Crystal record: Ru7Rh2Pt (P-6m2)

The starting structure is that of Ru (P6_3/mmc), with 1/5 of the Ru replaced by Rh and 1/10 of the Ru replaced by Pt in one ordered arrangement.

Structure relaxed by r2SCAN in our DFT code. Relaxed separately: PBEsol (our DFT code), the machine-learned potential PET-OMAD-S and the hybrid HSE06 (our DFT code).

Computing times, on virtual CPUs of a shared AMD EPYC server
Method | k-points | One run
r2SCAN (our DFT code) | 13×13×2 | 1.7 min on 1 CPU
r2SCAN (VASP) | 13×13×2 | not given
r2SCAN (GPAW) | 13×13×2 | not given
PBEsol (our DFT code) | 13×13×2 | 65 s on 1 CPU
MGGAC (VASP) | 13×13×2 | not given
r2SCAN+rVV10 (VASP) | 13×13×2 | not given
HSE06 (our DFT code) | 12×12×2 | 50 s on 8 CPUs
PET-OMAD-S | n/a | under 1 s on 1 CPU
One run is the wall time to compute the 10-atom cell from scratch, at fixed geometry with those k-points, plus any analysis of its bands, orbitals and charges, which differs between methods.

HSE06 tends to make a metal's bands too wide and its moments too large, so a GGA is often nearer to measurement. The density of states is a broadened average over interpolated bands, and can be 20% or more from the value at the Fermi level itself. The k-mesh alone can make changes of about 3% in the density of states, so its trend here is hardly resolved.

Property | Method and value
Formation energy (eV/atom) | r2SCAN gives 0.006, PBEsol gives 0.004, PET-OMAD-S gives 0.017, HSE06 gives 0.014
Bulk modulus (GPa) | PBEsol gives 326, PET-OMAD-S gives 311
Density of states within 0.4 eV of E_F (states/eV per atom) | r2SCAN gives 0.96, PBEsol gives 0.97, HSE06 gives 0.76
Shear modulus (GPa) | PBEsol gives 162, PET-OMAD-S gives 160

At 0 K, PBEsol finds no imaginary vibration at the zone centre.

The crystal is hexagonal (P-6m2). Its primitive cell in extended XYZ format, in Å:
10
Lattice="2.712 0 0 -1.356 2.3486 0 0 0 21.5756" pbc="T T T"
Ru 1.356 0.783 19.483
Ru 0 1.566 0
Ru 1.356 0.783 2.093
Ru 1.356 0.783 6.457
Ru 0 1.566 8.494
Ru 0 1.566 13.081
Ru 1.356 0.783 15.118
Rh 0 1.566 17.299
Rh 0 1.566 4.277
Pt 1.356 0.783 10.788